Relaxed structures: Ag3Cu7

Films of Ag3Cu7 were cut with (110) or (101) faces. Each has the bulk's composition, and bare surfaces. The in-plane lattice was held at the bulk's, and all atoms relaxed.

The (101) surface of Ag3Cu7 (P4/mmm), 11.2 Å film, relaxed in r2SCAN:
40
Lattice="16.3551 0 0 0 2.8646 0 0 0 23.6859" pbc="T T F"
Ag 10.279 0 6.668
Cu 1.09 1.432 6.651
Cu 13.06 0 7.093
Cu 3.721 1.432 7.135
Cu 15.609 0 7.444
Ag 7.922 1.432 7.556
Cu 2.154 0 8.244
Ag 5.554 0 8.424
Cu 11.589 1.432 8.428
Cu 14.103 1.432 8.761
Cu 0.372 1.432 9.17
Ag 9.598 0 9.495
Cu 3.565 1.432 9.702
Cu 12.573 0 10.157
Cu 15.189 0 10.444
Ag 7.231 1.432 10.363
Cu 1.773 0 10.7
Cu 10.955 1.432 11.331
Ag 5.003 0 11.409
Cu 13.711 1.432 11.781
Cu 0.177 1.432 11.904
Ag 8.885 0 12.276
Cu 2.933 1.432 12.355
Cu 12.115 0 12.986
Cu 15.054 0 13.242
Ag 6.658 1.432 13.322
Cu 1.315 0 13.529
Cu 10.324 1.432 13.984
Ag 4.291 0 14.191
Cu 13.516 1.432 14.515
Cu 16.14 1.432 14.925
Ag 8.334 0 15.262
Cu 2.3 1.432 15.258
Cu 11.735 0 15.442
Ag 5.966 1.432 16.13
Cu 14.635 0 16.242
Cu 0.829 0 16.593
Cu 10.167 1.432 16.55
Ag 3.61 0 17.018
Cu 12.798 1.432 17.035

The (101) surface of Ag3Cu7 (P4/mmm), 11.2 Å film, relaxed in PBEsol:
40
Lattice="16.3338 0 0 0 2.8371 0 0 0 23.6859" pbc="T T F"
Ag 10.238 0 6.739
Cu 1.084 1.419 6.691
Cu 12.992 0 7.102
Cu 3.745 1.419 7.18
Cu 15.552 0 7.443
Ag 7.91 1.419 7.625
Cu 2.165 0 8.276
Ag 5.564 0 8.476
Cu 11.546 1.419 8.483
Cu 14.052 1.419 8.761
Cu 0.356 1.419 9.166
Ag 9.559 0 9.527
Cu 3.586 1.419 9.724
Cu 12.555 0 10.198
Cu 15.144 0 10.432
Ag 7.22 1.419 10.388
Cu 1.776 0 10.7
Cu 10.914 1.419 11.342
Ag 5.017 0 11.415
Cu 13.704 1.419 11.812
Cu 0.166 1.419 11.874
Ag 8.853 0 12.27
Cu 2.956 1.419 12.344
Cu 12.094 0 12.986
Cu 15.06 0 13.254
Ag 6.651 1.419 13.298
Cu 1.316 0 13.488
Cu 10.284 1.419 13.962
Ag 4.311 0 14.159
Cu 13.514 1.419 14.52
Cu 16.152 1.419 14.925
Ag 8.306 0 15.21
Cu 2.324 1.419 15.202
Cu 11.705 0 15.41
Ag 5.961 1.419 16.061
Cu 14.652 0 16.243
Cu 10.125 1.419 16.506
Cu 0.879 0 16.584
Ag 3.633 0 16.947
Cu 12.786 1.419 16.995
